Be3Zn3TeSe5 (Cm)

Be3Zn3TeSe5 was modelled from BeZnTe2 (R3m) by replacing 83.3% of the Te by Se in an ordered pattern.

Method
We optimised the atoms and lattice with plane-wave r2SCAN in our DFT code, keeping the symmetry. For comparison we relaxed it with the hybrid HSE06 (our DFT code) and PBEsol (our DFT code).

Computing times, on virtual CPUs of a shared AMD EPYC server
Method | k-points | One run
r2SCAN (our DFT code) | 4×4×4 | 95 s on 1 CPU
PBEsol (our DFT code) | 4×4×4 | 55 s on 1 CPU
r2SCAN+D3(BJ)-ATM+SOC (our DFT code) | 4×4×4 | 2.6 min on 2 CPUs
DD-RSH-CAM (our DFT code) | 2×2×2 | 61 s on 1 CPU
HSE06 (our DFT code) | 3×3×3 | 86 s on 2 CPUs
One run is the wall time to compute the 12-atom cell from scratch, at fixed geometry with those k-points, plus any analysis of its bands, orbitals and charges, which differs between methods. One run of DD-RSH-CAM (our DFT code) leaves out the run for its permittivity. Semilocal runs correct the energies, forces and stresses of HSE06 (our DFT code) for a coarse k-mesh, and a single run's time leaves them out.

Spin-orbit coupling is left out of the properties listed below, though the crystal holds Te. The HSE06 k-mesh is coarse, which can put its gap about 0.05 eV off.

Properties
Property | r2SCAN | HSE06 | PBEsol
Band gap (eV) | 2.48 | 2.89 | 1.90
Formation energy (eV/atom) | −0.759 | −0.767 | −0.610
Volume per atom (Å³) | 20.89 | 20.97 | 20.47
Mean static permittivity | 9.0 | n/a | 9.5
Bulk modulus (GPa) | n/a | 66 | 67
Harmonic-mean hole mass (m_e) | 0.35 | 0.34 | 0.31

In r2SCAN the gap is indirect; the valence edge is mainly Se p and Te p. TM in the program VASP has no result, as its relaxation didn't settle in 14 steps.

Stability
At 0 K, r2SCAN finds no imaginary vibration at the zone centre. Its r2SCAN energy of mixing from BeZnTe2 and BeZnSe2 in the R3m structure is +32 meV/atom.

Structure
The crystal is monoclinic (Cm). Its primitive cell in extended XYZ format, in Å:
12
Lattice="5.8312 -3.3666 0.0032 5.8312 3.3667 0.0016 -1.9411 1.1207 6.3831" pbc="T T T"
Be 7.772 2.241 3.207
Be 5.836 -1.125 3.318
Be 3.889 2.249 3.206
Zn 3.881 4.361 6.353
Zn 1.852 1.175 6.346
Zn 5.939 1.192 6.354
Se 5.851 1.143 3.914
Se 9.71 1.095 3.916
Se 1.94 1.125 3.91
Se 3.882 2.238 0.966
Se 1.947 -1.114 0.966
Te 5.834 -1.124 0.922

Zn has 3 Se at 2.40 to 2.44 and 1 Te at 2.54 to 2.55 Å.